Trigonal PbHgZn2Te4 from first principles

PbHgZn2Te4 was derived from PbCdZn2Se4 (P3m1; itself made from CdSe by substitution) by replacing Cd by Be, then replacing Se by Te, then replacing Be by Hg.

Structure relaxed by HSE06 in the program VASP. Relaxed separately: r2SCAN (VASP) and the machine-learned potential PET-MAD-S 1.6.

Computing times, on virtual CPUs of a shared Intel Xeon server
Method | k-points | One run
HSE06 (VASP) | 3×3×1 | not given
r2SCAN (VASP) | 7×7×2 | not given
r2SCAN+D3(BJ) (GPAW) | 7×7×2 | 5.9 min on 4 CPUs
HSE12 (VASP) | 4×4×1 | not given
PET-MAD-S 1.6 | n/a | under 1 s on 1 CPU
One run is the wall time to compute the 8-atom cell from scratch, at fixed geometry with those k-points, plus any analysis of its bands, orbitals and charges, which differs between methods. Semilocal runs correct the energies, forces and stresses of HSE06 (VASP) and HSE12 (VASP) for a coarse k-mesh, and a single run's time leaves them out.

A machine-learned potential finds that this structure, once disturbed, distorts and gains at least 34 meV per atom. Spin-orbit coupling is left out of the properties listed below, though the crystal holds Hg, Pb and Te. Optical values are for the mean permittivity over polarisations, from direct transitions, broadened by 0.1 eV or more, and lack excitons, local fields and phonons. They have a k-mesh of their own (10×10×4), which can leave them a few per cent off. For HSE06 they come from its own bands, often on a coarser mesh. The onset of absorption is not the band gap. In tests on known crystals, it was typically 23% too low in PBEsol and 8% too low in r2SCAN, but 9% too high with the hybrid HSE06. The HSE06 k-mesh is coarse, which can put its gap about 0.1 eV off.

The crystal is trigonal (P3m1). Its primitive cell in extended XYZ format, in Å:
8
Lattice="4.4729 0 0 -2.2365 3.8737 0 0 0 15.9734" pbc="T T T"
Zn 0 0 4.401
Zn 2.236 1.291 7.888
Te 0 0 7.126
Te 2.236 1.291 3.59
Te 0 0 14.514
Te 2.236 1.291 10.618
Hg 0 0 11.63
Pb 2.236 1.291 0.16

Zn has 4 Te at 2.69 to 2.73 Å; Hg has 4 Te at 2.77 to 2.88 Å.

Property | HSE06 | r2SCAN | PET-MAD-S 1.6
Band gap (eV) | 1.24 | 0.85 | n/a
Formation energy (eV/atom) | −0.397 | −0.356 | −0.384
Volume per atom (Å³) | 34.60 | 34.36 | 34.24
Onset of strong absorption (10 per μm), in eV | 1.93 | 1.55 | n/a
Reflectance at 589 nm (%) | 29.6 | 30.0 | n/a
Refractive index at 589 nm | 3.21 | 3.33 | n/a

In HSE06 the gap is indirect. LDA in the program GPAW disagrees on the band gap, giving 0.46 eV. PBEsol in the program VASP disagrees on the formation energy, giving −0.218 eV/atom.

At 0 K, PBEsol in the program VASP finds a vibration that is very soft or unstable.